Relaxed structures: CoPt8

Films of CoPt8 with (110) faces were cut to different thicknesses. Each has the bulk's composition, and bare surfaces. Indices refer to the conventional cell of the ordered crystal (I4/mmm). On the cubic axes of the simpler crystal in which Co and Pt aren't told apart, (110) is of the type {100}. The in-plane lattice was held at the bulk's, and all atoms relaxed.

CoPt8 (I4/mmm), spin-polarized, relaxed in r2SCAN:
{"group": "I4/mmm", "cell": {"a": 8.307, "c": 3.898}, "sites": [["Co", "2a", 0, 0, 0], ["Pt", "8h", 0.1625, 0.1625, 0.5], ["Pt", "8i", 0, 0.3289, 0]]}

The (110) surface of CoPt8 (I4/mmm), 5.8 Å film, spin-polarized, relaxed in r2SCAN:
9
Lattice="6.1886 0.0013 0 -1.2284 3.6994 0 0 0 16.8362" pbc="T T F"
Pt 0 0 6.555
Pt 3.76 1.249 6.555
Pt 1.2 2.452 6.555
Pt 1.819 0.604 8.418
Co -0.614 1.85 8.418
Pt 3.141 3.097 8.418
Pt 0 0 10.282
Pt 3.76 1.249 10.281
Pt 1.2 2.452 10.281

The (110) surface of CoPt8 (I4/mmm), 5.8 Å film, spin-polarized, relaxed in PBEsol:
9
Lattice="6.1441 -0.0001 0 -1.2203 3.6752 0 0 0 16.8362" pbc="T T F"
Pt 0 0 6.564
Pt 3.727 1.238 6.567
Pt 1.196 2.437 6.567
Pt 1.802 0.598 8.418
Co -0.61 1.838 8.418
Pt 3.122 3.077 8.418
Pt 0 0 10.272
Pt 3.727 1.238 10.269
Pt 1.196 2.437 10.269

The (110) surface of CoPt8 (I4/mmm), 11.7 Å film, spin-polarized, relaxed in r2SCAN:
18
Lattice="6.1886 0.0013 0 -1.2284 3.6994 0 0 0 22.6673" pbc="T T F"
Pt 0 0 6.533
Pt 3.767 1.251 6.534
Pt 1.193 2.45 6.534
Pt 1.833 0.609 8.41
Co -0.614 1.85 8.362
Pt 3.127 3.092 8.41
Pt 0 0 10.29
Pt 3.754 1.246 10.334
Pt 1.206 2.454 10.334
Pt 1.82 0.604 12.333
Pt 3.14 3.096 12.333
Pt -0.614 1.85 12.378
Co 0 0 14.306
Pt 3.741 1.242 14.257
Pt 1.219 2.458 14.257
Pt 1.807 0.6 16.133
Pt -0.614 1.85 16.134
Pt 3.153 3.101 16.133

The (110) surface of CoPt8 (I4/mmm), 11.7 Å film, spin-polarized, relaxed in PBEsol:
18
Lattice="6.1441 -0.0001 0 -1.2203 3.6752 0 0 0 22.6673" pbc="T T F"
Pt 0 0 6.567
Pt 3.729 1.238 6.564
Pt 1.194 2.437 6.564
Pt 1.809 0.601 8.425
Co -0.61 1.838 8.38
Pt 3.115 3.075 8.425
Pt 0 0 10.308
Pt 3.721 1.236 10.338
Pt 1.203 2.44 10.338
Pt 1.813 0.602 12.329
Pt 3.111 3.073 12.329
Pt -0.61 1.838 12.359
Pt 3.725 1.237 14.242
Pt 1.199 2.438 14.242
Co 0 0 14.287
Pt 1.805 0.599 16.103
Pt -0.61 1.838 16.1
Pt 3.119 3.076 16.103

The (110) surface of CoPt8 (I4/mmm), 17.5 Å film, spin-polarized, relaxed in r2SCAN (doubtful: the cells may be in different spin or electronic states, so their differences needn't come from the stated change):
27
Lattice="6.1886 0.0013 0 -1.2284 3.6994 0 0 0 28.4984" pbc="T T F"
Pt 0 0 6.495
Pt 3.752 1.246 6.511
Pt 1.209 2.455 6.511
Pt 1.811 0.601 8.382
Co -0.614 1.85 8.356
Pt 3.149 3.099 8.382
Pt 0 0 10.288
Pt 3.744 1.243 10.305
Pt 1.216 2.457 10.305
Pt 1.831 0.608 12.313
Pt -0.614 1.85 12.348
Pt 3.129 3.093 12.313
Co 0 0 14.249
Pt 3.756 1.247 14.249
Pt 1.205 2.454 14.249
Pt 1.831 0.608 16.186
Pt -0.614 1.85 16.151
Pt 3.129 3.093 16.186
Pt 0 0 18.21
Pt 3.744 1.243 18.193
Pt 1.216 2.457 18.193
Pt 1.811 0.601 20.116
Co -0.614 1.85 20.143
Pt 3.149 3.099 20.116
Pt 0 0 22.004
Pt 3.752 1.246 21.987
Pt 1.209 2.455 21.987

The (110) surface of CoPt8 (I4/mmm), 17.5 Å film, spin-polarized, relaxed in PBEsol:
27
Lattice="6.1441 -0.0001 0 -1.2203 3.6752 0 0 0 28.4984" pbc="T T F"
Pt 0 0 6.563
Pt 3.726 1.237 6.566
Pt 1.198 2.438 6.566
Pt 1.803 0.599 8.424
Co -0.61 1.838 8.381
Pt 3.121 3.076 8.424
Pt 0 0 10.314
Pt 3.719 1.235 10.334
Pt 1.205 2.44 10.334
Pt 1.818 0.604 12.327
Pt 3.106 3.072 12.327
Pt -0.61 1.838 12.36
Co 0 0 14.249
Pt 3.728 1.238 14.249
Pt 1.196 2.437 14.249
Pt -0.61 1.838 16.139
Pt 1.818 0.604 16.171
Pt 3.106 3.072 16.171
Pt 0 0 18.185
Pt 3.719 1.235 18.165
Pt 1.205 2.44 18.165
Pt 1.803 0.599 20.074
Co -0.61 1.838 20.117
Pt 3.121 3.076 20.074
Pt 0 0 21.936
Pt 3.726 1.237 21.932
Pt 1.198 2.438 21.932
